Relaxed structures: Hg4BiS2Cl5

In Hg4BiS2Cl5, one Hg atom in 8 (site 2 of 4) was replaced by Zn, Cd or Pb. All runs used one cell of 24 atoms, in which the atoms and the lattice relaxed.

Hg4BiS2Cl5 (P21), relaxed in r2SCAN (VASP):
{"group": "P2_1", "cell": {"a": 8.134, "b": 10.491, "c": 8.898, "beta": 112.37}, "sites": [["Bi", "2a", 0.0017, 0.0003, 0.01], ["Cl", "2a", 0.0223, 0.2518, 0.9225], ["Cl", "2a", 0.0898, 0.9542, 0.7569], ["Cl", "2a", 0.0981, 0.5304, 0.7275], ["Cl", "2a", 0.3415, 0.4984, 0.1861], ["Cl", "2a", 0.356, 0.0023, 0.2083], ["Hg", "2a", 0.001, 0.25, 0.5242], ["Hg", "2a", 0.3087, 0.0027, 0.5215], ["Hg", "2a", 0.4233, 0.7496, 0.824], ["Hg", "2a", 0.4498, 0.2385, 0.8615], ["S", "2a", 0.3053, 0.2301, 0.5601], ["S", "2a", 0.3066, 0.7723, 0.5222]]}

Hg4BiS2Cl5 (P21), relaxed in PBEsol (VASP):
{"group": "P2_1", "cell": {"a": 8.035, "b": 10.382, "c": 8.83, "beta": 112.32}, "sites": [["Bi", "2a", 0.0027, 0.0001, 0.0104], ["Cl", "2a", 0.0234, 0.2505, 0.9169], ["Cl", "2a", 0.0928, 0.5327, 0.7244], ["Cl", "2a", 0.0929, 0.9508, 0.7573], ["Cl", "2a", 0.3447, 0.4976, 0.1847], ["Cl", "2a", 0.3588, 0.0022, 0.2097], ["Hg", "2a", 0.0035, 0.2525, 0.5221], ["Hg", "2a", 0.3097, 0.0033, 0.5184], ["Hg", "2a", 0.4221, 0.7504, 0.8229], ["Hg", "2a", 0.4539, 0.2368, 0.8615], ["S", "2a", 0.3066, 0.7716, 0.5212], ["S", "2a", 0.3111, 0.2321, 0.5601]]}

Zn substituting for Hg (site 2 of 4) in Hg4BiS2Cl5 (P21), 1 in 8, relaxed in r2SCAN (VASP):
24
Lattice="-8.138 0.0065 0.0212 3.5114 -0.0114 -8.2048 0.008 -10.5609 -0.0107" pbc="T T T"
Cl 3.183 -7.901 -7.627
Hg -0.603 -8.111 -7.07
Hg -0.551 -2.615 -6.758
Cl -2.443 -0.069 -6.705
Cl -2.578 -5.163 -6.205
Cl 1.914 -0.443 -6.212
Cl 1.949 -5.068 -5.798
S -0.533 -8.166 -4.582
Zn -4.131 -5.224 -4.421
Hg 1.818 -7.949 -4.261
S -0.637 -2.392 -4.273
Hg -0.692 -10.545 -4.249
S -4.02 -7.48 -3.884
Hg -6.434 -2.614 -3.843
S -4.123 -3.065 -3.575
Cl -6.398 -10.253 -2.206
Cl -6.46 -5.681 -1.877
Cl -2.18 -10.503 -1.713
Cl -2.047 -5.338 -1.623
Hg -4.045 -7.792 -1.442
Hg -4.006 -2.942 -1.128
Cl -7.753 -2.616 -0.597
Bi 0.005 -10.551 -0.101
Bi -0.022 -5.275 -0.01

Zn substituting for Hg (site 2 of 4) in Hg4BiS2Cl5 (P21), 1 in 8, relaxed in PBEsol (VASP):
24
Lattice="-8.0578 0.0115 0.0213 3.4771 -0.0159 -8.1673 0.0145 -10.437 -0.0138" pbc="T T T"
Bi 3.464 -5.231 -8.156
Cl 3.107 -7.827 -7.527
Hg -0.589 -8.04 -7.048
Hg -0.552 -2.564 -6.722
Cl -2.378 -0.062 -6.695
Cl -2.547 -5.092 -6.184
Cl 1.877 -0.519 -6.21
Cl 1.937 -4.988 -5.767
S -0.544 -8.046 -4.578
Zn -4.095 -5.155 -4.401
S -0.643 -2.371 -4.252
Hg -0.69 -10.411 -4.21
Hg 1.796 -7.837 -4.227
S -3.959 -7.396 -3.874
Hg -6.36 -2.56 -3.837
S -4.058 -3.011 -3.55
Cl -6.355 -10.099 -2.227
Cl -6.383 -5.669 -1.854
Cl -2.145 -10.368 -1.725
Cl -2.061 -5.268 -1.585
Hg -3.982 -7.687 -1.444
Hg -3.961 -2.931 -1.115
Cl -7.618 -2.591 -0.656
Bi 0.016 -10.431 -0.109

Cd substituting for Hg (site 2 of 4) in Hg4BiS2Cl5 (P21), 1 in 8, relaxed in r2SCAN (VASP):
24
Lattice="-8.0958 0.0012 0.0127 3.4856 -0.0032 -8.137 0.0016 -10.6689 -0.0032" pbc="T T T"
Cl 3.181 -7.991 -7.656
Hg -0.655 -8.185 -6.97
Hg -0.545 -2.624 -6.688
Cl -2.475 -0.067 -6.597
Cl -2.486 -5.279 -6.353
Cl 1.849 -0.33 -6.09
Cl 1.924 -5.09 -5.873
S -0.568 -8.262 -4.484
Hg -0.737 -10.656 -4.178
Hg 1.793 -8.093 -4.226
Cd -3.962 -5.309 -4.155
S -0.649 -2.408 -4.208
S -3.977 -7.808 -3.869
Hg -6.396 -2.591 -3.827
S -4.061 -2.863 -3.578
Cl -6.384 -10.41 -2.144
Cl -6.382 -5.655 -2.009
Cl -2.219 -10.641 -1.663
Cl -2.116 -5.39 -1.676
Hg -4.05 -8.003 -1.418
Hg -3.952 -2.805 -1.134
Cl -7.793 -2.668 -0.512
Bi -0.011 -5.338 -0.054
Bi -0.021 -10.666 -0.046

Cd substituting for Hg (site 2 of 4) in Hg4BiS2Cl5 (P21), 1 in 8, relaxed in PBEsol (VASP):
24
Lattice="-8.0034 0.0024 0.0065 3.4397 -0.0016 -8.1012 0.0031 -10.5295 -0.0005" pbc="T T T"
Cl 3.075 -7.89 -7.536
Hg -0.662 -8.092 -6.952
Hg -0.544 -2.578 -6.648
Cl -2.417 -0.059 -6.591
Cl -2.446 -5.208 -6.334
Cl 1.81 -0.392 -6.073
Cl 1.907 -4.983 -5.828
S -0.584 -8.128 -4.485
Hg 1.768 -7.969 -4.203
Cd -3.921 -5.229 -4.159
S -0.661 -2.386 -4.185
Hg -0.743 -10.506 -4.144
S -3.911 -7.703 -3.862
Hg -6.319 -2.541 -3.816
S -3.992 -2.816 -3.55
Cl -6.339 -10.227 -2.166
Cl -6.314 -5.652 -1.997
Cl -2.196 -10.501 -1.667
Cl -2.127 -5.314 -1.63
Hg -3.996 -7.884 -1.425
Hg -3.889 -2.791 -1.119
Cl -7.629 -2.634 -0.594
Bi -0.008 -5.271 -0.037
Bi -0.023 0 -0.048

Pb substituting for Hg (site 2 of 4) in Hg4BiS2Cl5 (P21), 1 in 8, relaxed in r2SCAN (VASP):
24
Lattice="-8.162 0.0059 0.0638 3.5629 -0.0909 -8.3585 0.0056 -10.6392 -0.1113" pbc="T T T"
Bi 3.479 -0.099 -8.343
Cl 3.175 -8.108 -7.922
Hg -0.611 -8.377 -7.299
Cl -2.191 -5.5 -7.027
Hg -0.535 -2.54 -6.853
Cl -2.564 -0.143 -6.651
Cl 1.77 -0.417 -6.296
Cl 2.482 -5.05 -5.951
S -0.54 -8.302 -4.796
Hg -0.774 -10.678 -4.365
Hg 1.816 -8.139 -4.449
Pb -3.314 -5.25 -4.341
S -0.698 -2.474 -4.345
S -4.035 -7.996 -3.966
Hg 1.64 -2.619 -3.884
S -4.206 -2.614 -3.493
Cl -6.701 -5.716 -2.285
Cl -6.568 -10.314 -2.143
Cl -2.169 -10.629 -1.826
Hg -4.132 -8.179 -1.533
Cl -2.307 -5.335 -1.447
Hg -4.092 -2.572 -1.08
Cl -7.785 -2.706 -0.523
Bi -8.095 -5.351 -0.123

Pb substituting for Hg (site 2 of 4) in Hg4BiS2Cl5 (P21), 1 in 8, relaxed in PBEsol (VASP):
24
Lattice="-8.0683 0.0136 0.0701 3.529 -0.0999 -8.2997 0.0157 -10.5047 -0.1192" pbc="T T T"
Bi 3.439 -0.115 -8.285
Cl 3.11 -8.01 -7.812
Hg -0.609 -8.29 -7.243
Cl -2.129 -5.451 -6.989
Hg -0.542 -2.492 -6.8
Cl -2.51 -0.144 -6.598
Cl 1.723 -0.454 -6.261
Cl -5.563 -4.956 -5.834
S -0.547 -8.185 -4.765
Hg 1.798 -8.007 -4.405
Hg -0.758 -10.549 -4.301
Pb -3.205 -5.172 -4.305
S -0.707 -2.471 -4.313
S -3.959 -7.883 -3.943
Hg 1.626 -2.62 -3.873
S -4.133 -2.579 -3.476
Cl -6.612 -5.664 -2.276
Cl -6.505 -10.146 -2.154
Cl -2.155 -10.498 -1.835
Hg -4.067 -8.074 -1.526
Cl -2.296 -5.258 -1.436
Hg -4.036 -2.548 -1.075
Cl -7.655 -2.65 -0.577
Bi -7.991 -5.283 -0.108
